Relaxed structures: CdHg4S4Se

In CdHg4S4Se, every Cd atom was replaced by Mg or Pb. Each began in the structure of CdHg4S4Se, and the atoms and the lattice relaxed within its symmetry.

CdHg4S4Se (R3m), relaxed in optB88-vdW (VASP):
{"group": "R3m", "cell": {"a": 4.265, "c": 52.197}, "sites": [["Cd", "3a", 0, 0, 0.9979], ["Hg", "3a", 0, 0, 0.1343], ["Hg", "3a", 0, 0, 0.2661], ["Hg", "3a", 0, 0, 0.5336], ["Hg", "3a", 0, 0, 0.735], ["S", "3a", 0, 0, 0.0845], ["S", "3a", 0, 0, 0.2163], ["S", "3a", 0, 0, 0.4837], ["S", "3a", 0, 0, 0.9488], ["Se", "3a", 0, 0, 0.6831]]}

CdHg4S4Se (R3m), relaxed in PBEsol+D3(BJ) (SIESTA):
{"group": "R3m", "cell": {"a": 4.177, "c": 51.094}, "sites": [["Cd", "3a", 0, 0, 0.0025], ["Hg", "3a", 0, 0, 0.2646], ["Hg", "3a", 0, 0, 0.4664], ["Hg", "3a", 0, 0, 0.734], ["Hg", "3a", 0, 0, 0.8656], ["S", "3a", 0, 0, 0.0515], ["S", "3a", 0, 0, 0.5163], ["S", "3a", 0, 0, 0.7838], ["S", "3a", 0, 0, 0.9154], ["Se", "3a", 0, 0, 0.3166]]}

MgHg4S4Se (R3m), relaxed in PBEsol+D3(BJ) (SIESTA):
{"group": "R3m", "cell": {"a": 4.168, "c": 50.505}, "sites": [["Hg", "3a", 0, 0, 0.134], ["Hg", "3a", 0, 0, 0.2673], ["Hg", "3a", 0, 0, 0.5341], ["Hg", "3a", 0, 0, 0.7339], ["Mg", "3a", 0, 0, 0.9983], ["S", "3a", 0, 0, 0.0837], ["S", "3a", 0, 0, 0.217], ["S", "3a", 0, 0, 0.4837], ["S", "3a", 0, 0, 0.95], ["Se", "3a", 0, 0, 0.6813]]}

PbHg4S4Se (R3m), unstable to distortion according to a learned potential, relaxed in PBEsol (our DFT code):
{"group": "R3m", "cell": {"a": 4.19, "c": 54.235}, "sites": [["Hg", "3a", 0, 0, 0.1366], ["Hg", "3a", 0, 0, 0.2601], ["Hg", "3a", 0, 0, 0.5318], ["Hg", "3a", 0, 0, 0.7416], ["Pb", "3a", 0, 0, 0.9968], ["S", "3a", 0, 0, 0.0884], ["S", "3a", 0, 0, 0.2121], ["S", "3a", 0, 0, 0.4836], ["S", "3a", 0, 0, 0.9409], ["Se", "3a", 0, 0, 0.6914]]}

PbHg4S4Se (R3m), unstable to distortion according to a learned potential, relaxed in optB88-vdW (VASP):
{"group": "R3m", "cell": {"a": 4.27, "c": 55.174}, "sites": [["Hg", "3a", 0, 0, 0.2588], ["Hg", "3a", 0, 0, 0.4681], ["Hg", "3a", 0, 0, 0.7397], ["Hg", "3a", 0, 0, 0.8636], ["Pb", "3a", 0, 0, 0.0032], ["S", "3a", 0, 0, 0.0585], ["S", "3a", 0, 0, 0.5164], ["S", "3a", 0, 0, 0.7876], ["S", "3a", 0, 0, 0.9118], ["Se", "3a", 0, 0, 0.3091]]}

PbHg4S4Se (R3m), unstable to distortion according to a learned potential, relaxed in PBEsol+D3(BJ) (SIESTA):
{"group": "R3m", "cell": {"a": 4.184, "c": 54.071}, "sites": [["Hg", "3a", 0, 0, 0.2584], ["Hg", "3a", 0, 0, 0.4683], ["Hg", "3a", 0, 0, 0.7402], ["Hg", "3a", 0, 0, 0.8636], ["Pb", "3a", 0, 0, 0.0037], ["S", "3a", 0, 0, 0.0586], ["S", "3a", 0, 0, 0.5162], ["S", "3a", 0, 0, 0.7878], ["S", "3a", 0, 0, 0.9113], ["Se", "3a", 0, 0, 0.3085]]}

PbHg4S4Se (R3m), held on the lattice of CdHg4S4Se, relaxed in r2SCAN (our DFT code):
{"group": "R3m", "cell": {"a": 4.224, "c": 51.64}, "sites": [["Hg", "3a", 0, 0, 0.1377], ["Hg", "3a", 0, 0, 0.261], ["Hg", "3a", 0, 0, 0.5329], ["Hg", "3a", 0, 0, 0.7431], ["Pb", "3a", 0, 0, 0.9966], ["S", "3a", 0, 0, 0.0876], ["S", "3a", 0, 0, 0.2111], ["S", "3a", 0, 0, 0.4827], ["S", "3a", 0, 0, 0.9395], ["Se", "3a", 0, 0, 0.6911]]}

PbHg4S4Se (R3m), held on the lattice of CdHg4S4Se, relaxed in PBEsol (our DFT code):
{"group": "R3m", "cell": {"a": 4.185, "c": 51.2}, "sites": [["Hg", "3a", 0, 0, 0.1376], ["Hg", "3a", 0, 0, 0.2611], ["Hg", "3a", 0, 0, 0.5329], ["Hg", "3a", 0, 0, 0.7428], ["Pb", "3a", 0, 0, 0.9962], ["S", "3a", 0, 0, 0.0877], ["S", "3a", 0, 0, 0.2113], ["S", "3a", 0, 0, 0.4829], ["S", "3a", 0, 0, 0.9397], ["Se", "3a", 0, 0, 0.6911]]}

PbHg4S4Se (R3m), held on the lattice of CdHg4S4Se, relaxed in PBEsol+D3(BJ) (SIESTA):
{"group": "R3m", "cell": {"a": 4.177, "c": 51.098}, "sites": [["Hg", "3a", 0, 0, 0.1377], ["Hg", "3a", 0, 0, 0.2606], ["Hg", "3a", 0, 0, 0.5328], ["Hg", "3a", 0, 0, 0.7432], ["Pb", "3a", 0, 0, 0.9959], ["S", "3a", 0, 0, 0.0879], ["S", "3a", 0, 0, 0.211], ["S", "3a", 0, 0, 0.483], ["S", "3a", 0, 0, 0.9399], ["Se", "3a", 0, 0, 0.6913]]}
